Relaxed structures: CaZnSi2N4

One point defect at a time was put into CaZnSi2N4: Si vacancy (site 1 of 2); Ca vacancy. The perfect cell has 40 atoms. Its lattice was held, and the atoms relaxed.

CaZnSi2N4 (I-4), relaxed in r2SCAN+D3(BJ)-ATM:
{"group": "I-4", "cell": {"a": 4.844, "c": 7.585}, "sites": [["Ca", "2a", 0, 0, 0], ["N", "8g", 0.1685, 0.7659, 0.3646], ["Si", "2b", 0, 0, 0.5], ["Si", "2c", 0, 0.5, 0.25], ["Zn", "2d", 0, 0.5, 0.75]]}

A neutral Si vacancy (site 1 of 2) in CaZnSi2N4 (I-4), 40-atom cell, relaxed in r2SCAN:
{"group": "I-4", "cell": {"a": 10.842, "c": 7.636}, "sites": [["Ca", "2a", 0, 0, 0], ["Ca", "8g", 0.1019, 0.7164, 0.4464], ["N", "8g", 0.0186, 0.3132, 0.1586], ["N", "8g", 0.0192, 0.9282, 0.3063], ["N", "8g", 0.0577, 0.3784, 0.6173], ["N", "8g", 0.0829, 0.8162, 0.8877], ["N", "8g", 0.2132, 0.2576, 0.3652], ["Si", "2d", 0, 0.5, 0.75], ["Si", "8g", 0.1004, 0.181, 0.2397], ["Si", "8g", 0.108, 0.6909, 0.0145], ["Zn", "2c", 0, 0.5, 0.25], ["Zn", "8g", 0.0785, 0.2109, 0.7592]]}

A neutral Si vacancy (site 1 of 2) in CaZnSi2N4 (I-4), 40-atom cell, relaxed in PBEsol:
{"group": "I-4", "cell": {"a": 10.818, "c": 7.635}, "sites": [["Ca", "2a", 0, 0, 0], ["Ca", "8g", 0.1006, 0.7176, 0.4463], ["N", "8g", 0.0177, 0.9306, 0.3072], ["N", "8g", 0.0204, 0.313, 0.1616], ["N", "8g", 0.0572, 0.3781, 0.615], ["N", "8g", 0.0788, 0.8153, 0.8867], ["N", "8g", 0.2186, 0.2584, 0.3623], ["Si", "2d", 0, 0.5, 0.75], ["Si", "8g", 0.1022, 0.1794, 0.2403], ["Si", "8g", 0.1066, 0.6911, 0.0163], ["Zn", "2c", 0, 0.5, 0.25], ["Zn", "8g", 0.0838, 0.2124, 0.7635]]}

A neutral Si vacancy (site 1 of 2) in CaZnSi2N4 (I-4), 40-atom cell, relaxed in r2SCAN+D3(BJ)-ATM:
{"group": "I-4", "cell": {"a": 10.831, "c": 7.585}, "sites": [["Ca", "2a", 0, 0, 0], ["Ca", "8g", 0.101, 0.7169, 0.4475], ["N", "8g", 0.0187, 0.9279, 0.3078], ["N", "8g", 0.0196, 0.313, 0.1596], ["N", "8g", 0.0581, 0.3787, 0.6165], ["N", "8g", 0.0812, 0.8159, 0.8866], ["N", "8g", 0.2156, 0.2586, 0.3637], ["Si", "2d", 0, 0.5, 0.75], ["Si", "8g", 0.1013, 0.1807, 0.2401], ["Si", "8g", 0.1071, 0.6912, 0.015], ["Zn", "2c", 0, 0.5, 0.25], ["Zn", "8g", 0.0815, 0.2112, 0.761]]}

A neutral Ca vacancy in CaZnSi2N4 (I-4), 40-atom cell, spin-polarized, relaxed in r2SCAN:
{"group": "I-4", "cell": {"a": 10.842, "c": 7.636}, "sites": [["Ca", "8g", 0.0978, 0.7022, 0.5202], ["N", "8g", 0.0142, 0.8691, 0.3701], ["N", "8g", 0.0313, 0.3227, 0.1297], ["N", "8g", 0.0775, 0.3823, 0.6412], ["N", "8g", 0.0799, 0.8262, 0.8642], ["N", "8g", 0.2213, 0.2769, 0.3616], ["Si", "2b", 0, 0, 0.5], ["Si", "2d", 0, 0.5, 0.75], ["Si", "8g", 0.0981, 0.699, 0.0007], ["Si", "8g", 0.1005, 0.2026, 0.2459], ["Zn", "2c", 0, 0.5, 0.25], ["Zn", "8g", 0.0985, 0.1696, 0.7787]]}

A neutral Ca vacancy in CaZnSi2N4 (I-4), 40-atom cell, spin-polarized, relaxed in PBEsol:
{"group": "I-4", "cell": {"a": 10.818, "c": 7.635}, "sites": [["Ca", "8g", 0.098, 0.7019, 0.0206], ["N", "8g", 0.0168, 0.8684, 0.8702], ["N", "8g", 0.0314, 0.3242, 0.6292], ["N", "8g", 0.0772, 0.3797, 0.143], ["N", "8g", 0.0785, 0.8268, 0.3629], ["N", "8g", 0.2218, 0.2762, 0.8614], ["Si", "2a", 0, 0, 0], ["Si", "2c", 0, 0.5, 0.25], ["Si", "8g", 0.0985, 0.6995, 0.4997], ["Si", "8g", 0.0995, 0.2021, 0.7454], ["Zn", "2d", 0, 0.5, 0.75], ["Zn", "8g", 0.0989, 0.1742, 0.2741]]}

A neutral Ca vacancy in CaZnSi2N4 (I-4), 40-atom cell, spin-polarized, relaxed in r2SCAN+D3(BJ)-ATM:
{"group": "I-4", "cell": {"a": 10.831, "c": 7.585}, "sites": [["Ca", "8g", 0.0979, 0.7021, 0.5194], ["N", "8g", 0.0152, 0.8692, 0.3699], ["N", "8g", 0.0308, 0.3231, 0.1299], ["N", "8g", 0.0775, 0.3813, 0.6422], ["N", "8g", 0.0798, 0.8268, 0.865], ["N", "8g", 0.2211, 0.2763, 0.361], ["Si", "2b", 0, 0, 0.5], ["Si", "2d", 0, 0.5, 0.75], ["Si", "8g", 0.0987, 0.699, 0.0007], ["Si", "8g", 0.0998, 0.2023, 0.2455], ["Zn", "2c", 0, 0.5, 0.25], ["Zn", "8g", 0.0984, 0.1712, 0.7781]]}
